Computed properties of Pd3RuSi8 (Pm-3m)

This crystal was modelled from NiSi2 (Fm-3m) by replacing 75% of the Ni by Pd in an ordered pattern, then replacing Ni by Ru.

r2SCAN: meta-GGA DFT (our DFT code), gave the structure
HSE06: hybrid DFT (our DFT code), relaxed for itself
PBEsol: plane-wave DFT (our DFT code), relaxed for itself
SevenNet-0: machine-learned potential, relaxed for itself

Computing times, on virtual CPUs of a shared AMD EPYC server
Method | k-points | One run
r2SCAN (our DFT code) | 6×6×6 | 32 s on 1 CPU
PBEsol (our DFT code) | 6×6×6 | 22 s on 1 CPU
r2SCAN (our DFT code, second run) | 6×6×6 | 47 s on 1 CPU
MS-B86bl (VASP) | 6×6×6 | not given
HSE06 (our DFT code) | 6×6×6 | 43 s on 6 CPUs
SevenNet-0 | n/a | under 1 s on 1 CPU
One run is the wall time to compute the 12-atom cell from scratch, at fixed geometry with those k-points, plus any analysis of its bands, orbitals and charges, which differs between methods.

HSE06 tends to make a metal's bands too wide and its moments too large, so a GGA is often nearer to measurement. The density of states is a broadened average over interpolated bands, and can be 20% or more from the value at the Fermi level itself.

Property | r2SCAN | HSE06 | PBEsol | SevenNet-0
Formation energy (eV/atom) | −0.240 | −0.328 | −0.350 | −0.340
Volume per atom (Å³) | 15.50 | 15.36 | 15.41 | 16.00
Bulk modulus (GPa) | n/a | 158 | 156 | 129
Density of states within 0.4 eV of E_F (states/eV per atom) | 0.21 | 0.18 | 0.23 | n/a
Highest phonon at Γ (cm⁻¹) | 384 | 389 | 383 | 288

It has no band gap in r2SCAN. It has none in HSE06 either.

At 0 K, r2SCAN finds no imaginary vibration at the zone centre, though SevenNet-0 finds it unstable, with imaginary vibration at the zone centre (down to 30i cm⁻¹).

The crystal is cubic (Pm-3m). Its primitive cell in POSCAR format:
Pd3RuSi8
1.0
5.708 0 0
0 -5.708 0
0 0 -5.708
Si Pd Ru
8 3 1
Direct
0.2537 0.7463 0.7537
0.2537 0.2537 0.2463
0.7463 0.7463 0.2463
0.7463 0.2537 0.7537
0.7463 0.2537 0.2463
0.7463 0.7463 0.7537
0.2537 0.2537 0.7537
0.2537 0.7463 0.2463
0 0 0
0 0.5 0.5
0.5 0 0.5
0.5 0.5 0